Relaxed structures: InAlO3

Biaxial strain was applied to InAlO3 in the (0001) plane. Positive strain is tensile. The atoms and the rest of the lattice relaxed, so that the only stress is the imposed one.

InAlO3 (R32), -1.5% biaxial strain in the (0001) plane, relaxed in PBEsol (GPAW):
{"group": "R32", "cell": {"a": 5.115, "c": 13.801}, "sites": [["Al", "6c", 0, 0, 0.1025], ["In", "6c", 0, 0, 0.3941], ["O", "9d", 0, 0.2718, 0], ["O", "9e", 0, 0.6631, 0.5]]}

InAlO3 (R32), -3% biaxial strain in the (0001) plane, relaxed in PBEsol (GPAW):
{"group": "R32", "cell": {"a": 5.037, "c": 13.985}, "sites": [["Al", "6c", 0, 0, 0.1017], ["In", "6c", 0, 0, 0.3958], ["O", "9d", 0, 0.2728, 0], ["O", "9e", 0, 0.6618, 0.5]]}

InAlO3 (R32), -4.5% biaxial strain in the (0001) plane, relaxed in PBEsol (GPAW):
{"group": "R32", "cell": {"a": 4.959, "c": 14.176}, "sites": [["Al", "6c", 0, 0, 0.1007], ["In", "6c", 0, 0, 0.3976], ["O", "9d", 0, 0.2741, 0], ["O", "9e", 0, 0.6604, 0.5]]}

InAlO3 (R32), -4.5% biaxial strain in the (0001) plane, other dimensions held, relaxed in PBEsol (GPAW):
{"group": "R32", "cell": {"a": 4.959, "c": 13.625}, "sites": [["Al", "6c", 0, 0, 0.102], ["In", "6c", 0, 0, 0.3954], ["O", "9d", 0, 0.2722, 0], ["O", "9e", 0, 0.6606, 0.5]]}
